Computed properties of Sr4PdAu3Zn4 (Pm)

Sr4PdAu3Zn4 was derived from SrPdZn (Pnma) by replacing 75% of the Pd by Au in an ordered pattern.

We optimised the atoms and lattice with plane-wave r2SCAN, keeping the symmetry. For comparison we relaxed it with the hybrid HSE06 and PBEsol.

Computing times, on virtual CPUs of a shared AMD EPYC server
Method | k-points | One run
r2SCAN | 4×7×4 | 3.4 min on 1 CPU
PBEsol | 4×7×4 | 3.9 min on 1 CPU
r2SCAN+D3(BJ) | 4×7×4 | 2.3 min on 1 CPU
HSE06 | 4×7×4 | 2.1 min on 8 CPUs
One run is the wall time to compute the 12-atom cell from scratch, at fixed geometry with those k-points, plus any analysis of its bands, orbitals and charges, which differs between methods.

HSE06 tends to make a metal's bands too wide and its moments too large, so a GGA is often nearer to measurement. The density of states is a broadened average over interpolated bands, and can be 20% or more from the value at the Fermi level itself.

data_Sr4PdAu3Zn4
_symmetry_space_group_name_H-M 'Pm'
_symmetry_Int_Tables_number 6
_cell_length_a 7.556
_cell_length_b 4.671
_cell_length_c 7.908
_cell_angle_alpha 90
_cell_angle_beta 90.05
_cell_angle_gamma 90
loop_
_atom_site_label
_atom_site_fract_x
_atom_site_fract_y
_atom_site_fract_z
Zn1 0.6754 0 0.0809
Zn2 0.3185 0.5 0.9114
Zn3 0.8337 0.5 0.5796
Zn4 0.1781 0 0.4275
Sr1 0.5044 0 0.6987
Sr2 0.4922 0.5 0.3036
Sr3 0.9978 0.5 0.2002
Sr4 0.0056 0 0.7999
Au1 0.7994 0 0.4077
Pd1 0.1931 0.5 0.5919
Au2 0.7004 0.5 0.909
Au3 0.3014 0 0.0896

Property | r2SCAN | HSE06 | PBEsol
Formation energy (eV/atom) | −0.599 | −0.562 | −0.546
Volume per atom (Å³) | 23.26 | 23.94 | 22.49
Bulk modulus (GPa) | 54 | n/a | 58
Density of states within 0.4 eV of E_F (states/eV per atom) | 0.53 | 0.47 | 0.54
Shear modulus (GPa) | 19 | n/a | 21
Debye temperature from elasticity (K) | 185 | n/a | 192

It has no band gap in r2SCAN. It has none in HSE06 either.

At 0 K, PBEsol finds no imaginary vibration at the zone centre.